Relaxed structures: HgZnTe2

In HgZnTe2, one Te atom in 16 was replaced by Sb or Bi. All runs used one cell of 32 atoms, in which the atoms and the lattice relaxed.

HgZnTe2 (I-42d), relaxed in vdW-DF-cx (SIESTA):
{"group": "I-42d", "cell": {"a": 6.306, "c": 12.49}, "sites": [["Hg", "4a", 0, 0, 0], ["Te", "8d", 0.2267, 0.25, 0.625], ["Zn", "4b", 0, 0, 0.5]]}

Sb substituting for Te in HgZnTe2 (I-42d), 1 in 16, relaxed in r2SCAN (our DFT code):
32
Lattice="6.3137 -6.3293 0.0044 6.3137 6.3293 0.0044 0.0088 6.3293 12.6805" pbc="T T T"
Zn 9.464 -3.135 0.021
Hg 12.586 0.005 0.06
Te 8.033 -1.564 1.6
Te 4.59 1.605 1.581
Te 10.886 1.633 1.609
Te 8.05 4.72 1.568
Zn 3.152 -0.001 3.117
Zn 9.486 0.011 3.163
Hg 6.301 3.194 3.218
Hg 6.452 -3.266 3.294
Te 4.761 -1.408 4.725
Sb 1.582 1.29 4.756
Te 7.895 1.426 4.761
Te 4.716 4.921 4.792
Hg 3.025 3.063 6.223
Hg 9.49 3.194 6.304
Zn 6.305 0.011 6.359
Zn 6.325 6.328 6.4
Te 4.905 1.633 7.912
Te 1.445 4.765 7.917
Te 4.887 7.934 7.936
Te 7.74 4.72 7.953
Hg 9.518 6.334 9.465
Hg 3.151 6.353 9.526
Zn 6.326 9.524 9.501
Zn 6.329 3.146 9.551
Te 7.893 1.739 11.147
Te 4.743 4.6 11.099
Te 11.057 4.598 11.103
Te 7.907 8.068 11.055
Hg 6.335 6.353 12.672
Zn 9.47 9.475 12.651

Sb substituting for Te in HgZnTe2 (I-42d), 1 in 16, relaxed in PBEsol (our DFT code):
32
Lattice="6.2565 -6.2697 0.0032 6.2565 6.2697 0.0032 0.0064 6.2697 12.5801" pbc="T T T"
Zn 9.381 -3.105 0.021
Hg 12.479 0.002 0.054
Te 7.955 -1.551 1.588
Te 4.555 1.587 1.568
Te 10.793 1.615 1.594
Te 7.976 4.675 1.557
Zn 3.122 0.003 3.097
Zn 9.4 0.009 3.14
Hg 6.245 3.162 3.186
Hg 6.374 -3.225 3.252
Te 4.714 -1.401 4.686
Sb 1.567 1.293 4.718
Te 7.823 1.415 4.722
Te 4.675 4.868 4.754
Hg 3.015 3.045 6.188
Zn 6.246 0.009 6.304
Hg 9.401 3.162 6.257
Zn 6.267 6.272 6.343
Te 4.853 1.615 7.849
Te 1.435 4.719 7.851
Te 7.67 4.675 7.886
Te 4.835 7.857 7.872
Hg 9.423 6.272 9.393
Zn 6.265 9.434 9.422
Zn 6.27 3.115 9.473
Hg 3.12 6.291 9.45
Te 4.698 4.56 11.01
Te 10.954 4.559 11.013
Te 7.831 7.988 10.964
Te 7.821 1.718 11.059
Zn 9.382 9.385 12.55
Hg 6.276 6.291 12.57

Sb substituting for Te in HgZnTe2 (I-42d), 1 in 16, relaxed in HSE06 (our DFT code):
32
Lattice="6.3103 -6.3213 0.003 6.3103 6.3213 0.003 0.0059 6.3213 12.7925" pbc="T T T"
Zn 9.464 -3.135 0.015
Hg 12.589 0.005 0.043
Te 8.017 -1.565 1.611
Te 4.608 1.598 1.59
Te 10.895 1.618 1.615
Te 8.028 4.717 1.581
Zn 3.142 0.01 3.14
Zn 9.481 0.005 3.195
Hg 6.307 3.176 3.23
Hg 6.417 -3.243 3.287
Te 4.736 -1.426 4.775
Sb 1.58 1.342 4.798
Te 7.89 1.435 4.801
Te 4.734 4.895 4.824
Hg 3.052 3.078 6.312
Zn 6.299 0.005 6.407
Hg 9.473 3.176 6.372
Zn 6.328 6.331 6.459
Te 4.885 1.618 7.987
Te 7.752 4.717 8.021
Te 1.453 4.756 7.988
Te 4.862 7.919 8.009
Zn 6.322 3.146 9.631
Hg 3.145 6.337 9.612
Hg 9.501 6.326 9.562
Zn 6.316 9.508 9.587
Te 7.888 1.722 11.238
Te 4.738 4.609 11.196
Te 11.048 4.61 11.199
Te 7.898 8.043 11.156
Hg 6.331 6.337 12.78
Zn 9.464 9.467 12.764

Sb substituting for Te in HgZnTe2 (I-42d), 1 in 16, relaxed in vdW-DF-cx (SIESTA):
32
Lattice="6.2622 -6.2709 0.0027 6.2622 6.2709 0.0027 0.0052 6.2709 12.6071" pbc="T T T"
Zn 9.393 -3.113 0.012
Hg 12.498 0.005 0.053
Te 7.961 -1.556 1.588
Te 4.569 1.589 1.572
Te 10.811 1.616 1.597
Te 7.972 4.674 1.563
Zn 3.124 0.005 3.108
Zn 9.408 0.01 3.148
Hg 6.384 -3.224 3.246
Hg 6.248 3.165 3.198
Te 4.727 -1.412 4.689
Sb 1.568 1.304 4.728
Te 7.83 1.427 4.731
Te 4.671 4.859 4.77
Hg 3.014 3.047 6.214
Zn 6.252 0.01 6.314
Hg 9.411 3.165 6.264
Zn 6.274 6.275 6.351
Te 4.849 1.616 7.865
Te 1.436 4.715 7.871
Te 7.688 4.674 7.899
Te 4.829 7.86 7.887
Hg 9.423 6.276 9.412
Zn 6.273 3.122 9.49
Hg 3.126 6.287 9.459
Zn 6.266 9.429 9.45
Te 4.701 4.572 11.033
Te 10.963 4.574 11.036
Te 7.838 7.978 10.995
Te 7.827 1.707 11.074
Hg 6.277 6.287 12.607
Zn 9.392 9.393 12.579

Bi substituting for Te in HgZnTe2 (I-42d), 1 in 16, relaxed in r2SCAN (our DFT code):
32
Lattice="6.3162 -6.3349 -0.0016 6.3162 6.3349 -0.0016 -0.0031 6.3349 12.7462" pbc="T T T"
Zn 9.469 -3.129 0.008
Hg 12.574 0.009 0.056
Te 8.046 4.703 1.541
Te 8.048 -1.548 1.591
Te 4.616 1.62 1.565
Te 10.888 1.648 1.605
Zn 3.212 -0.05 3.031
Zn 9.496 0.025 3.162
Hg 6.32 3.191 3.237
Hg 6.455 -3.225 3.284
Te 4.741 -1.398 4.757
Bi 1.578 1.221 4.779
Te 7.894 1.414 4.778
Te 4.731 4.936 4.8
Hg 3.017 3.11 6.273
Hg 9.468 3.191 6.319
Zn 6.292 0.025 6.394
Zn 6.26 6.285 6.526
Te 4.9 1.648 7.95
Te 7.742 4.703 8.015
Te 1.424 4.787 7.966
Te 4.856 7.954 7.992
Hg 9.531 6.344 9.498
Zn 6.319 9.54 9.548
Zn 6.322 3.136 9.617
Hg 3.129 6.363 9.597
Te 7.905 8.073 11.08
Te 7.88 1.738 11.222
Te 4.734 4.605 11.152
Te 11.051 4.604 11.15
Hg 6.34 6.363 12.707
Zn 9.463 9.471 12.685

Bi substituting for Te in HgZnTe2 (I-42d), 1 in 16, relaxed in PBEsol (our DFT code):
32
Lattice="6.2597 -6.2765 -0.0024 6.2597 6.2765 -0.0024 -0.0048 6.2765 12.6373" pbc="T T T"
Zn 9.386 -3.1 0.009
Hg 12.472 0.004 0.052
Te 7.974 4.656 1.53
Te 7.97 -1.535 1.579
Te 4.581 1.604 1.551
Te 10.797 1.628 1.589
Zn 3.18 -0.044 3.014
Zn 9.41 0.023 3.137
Hg 6.372 -3.183 3.242
Hg 6.263 3.16 3.203
Te 4.698 -1.392 4.717
Bi 1.563 1.229 4.738
Te 7.823 1.405 4.736
Te 4.688 4.884 4.758
Hg 3.014 3.093 6.233
Zn 6.236 0.023 6.335
Hg 9.383 3.16 6.269
Zn 6.206 6.232 6.461
Te 4.849 1.628 7.883
Te 1.416 4.741 7.895
Te 7.672 4.656 7.942
Te 4.805 7.88 7.924
Hg 9.434 6.28 9.418
Zn 6.263 3.104 9.534
Hg 3.1 6.303 9.512
Zn 6.259 9.453 9.463
Te 7.831 7.994 10.983
Te 7.81 1.717 11.127
Te 4.691 4.567 11.056
Te 10.95 4.567 11.053
Hg 6.281 6.303 12.599
Zn 9.378 9.381 12.575

Bi substituting for Te in HgZnTe2 (I-42d), 1 in 16, relaxed in HSE06 (our DFT code):
32
Lattice="6.3084 -6.3459 -0.0047 6.3084 6.3459 -0.0047 -0.0093 6.3459 12.8212" pbc="T T T"
Zn 9.456 -3.139 0.001
Hg 12.57 0.005 0.033
Te 8.011 4.696 1.541
Te 8.03 -1.538 1.588
Te 4.613 1.611 1.574
Te 10.913 1.643 1.61
Zn 3.182 -0.063 3.042
Zn 9.49 0.033 3.174
Hg 6.308 3.181 3.24
Hg 6.445 -3.185 3.283
Te 4.719 -1.416 4.789
Bi 1.574 1.264 4.807
Te 7.882 1.432 4.802
Te 4.736 4.93 4.819
Hg 3.011 3.161 6.326
Zn 6.274 0.033 6.43
Hg 9.456 3.181 6.364
Zn 6.273 6.283 6.567
Te 4.851 1.643 7.995
Te 1.426 4.808 8.021
Te 4.843 7.957 8.035
Te 7.753 4.696 8.063
Hg 9.502 6.351 9.566
Zn 6.308 9.553 9.604
Zn 6.298 3.135 9.661
Hg 3.13 6.377 9.654
Te 4.723 4.626 11.215
Te 11.032 4.624 11.21
Te 7.89 8.07 11.152
Te 7.865 1.724 11.273
Hg 6.316 6.377 12.776
Zn 9.457 9.481 12.764

Bi substituting for Te in HgZnTe2 (I-42d), 1 in 16, relaxed in vdW-DF-cx (SIESTA):
32
Lattice="6.2619 -6.2758 -0.0012 6.2619 6.2758 -0.0012 -0.0024 6.2758 12.6636" pbc="T T T"
Zn 9.399 -3.108 0.008
Hg 12.484 0 0.058
Te 7.963 4.651 1.545
Te 7.973 -1.538 1.58
Te 4.592 1.594 1.557
Te 10.802 1.626 1.591
Zn 3.166 -0.037 3.042
Hg 6.371 -3.188 3.224
Zn 9.409 0.024 3.153
Hg 6.251 3.16 3.213
Te 4.712 -1.406 4.72
Bi 1.565 1.264 4.749
Te 7.826 1.421 4.747
Te 4.679 4.87 4.776
Zn 6.244 0.024 6.341
Hg 3.02 3.088 6.272
Hg 9.402 3.16 6.281
Zn 6.225 6.238 6.454
Te 4.851 1.626 7.904
Te 1.418 4.738 7.916
Te 7.69 4.651 7.95
Te 4.799 7.87 7.938
Hg 9.431 6.276 9.435
Hg 3.097 6.302 9.53
Zn 6.254 9.443 9.486
Zn 6.267 3.115 9.553
Te 7.839 7.985 11.008
Te 4.694 4.583 11.08
Te 10.956 4.58 11.079
Te 7.812 1.709 11.151
Hg 6.292 6.302 12.63
Zn 9.383 9.391 12.605
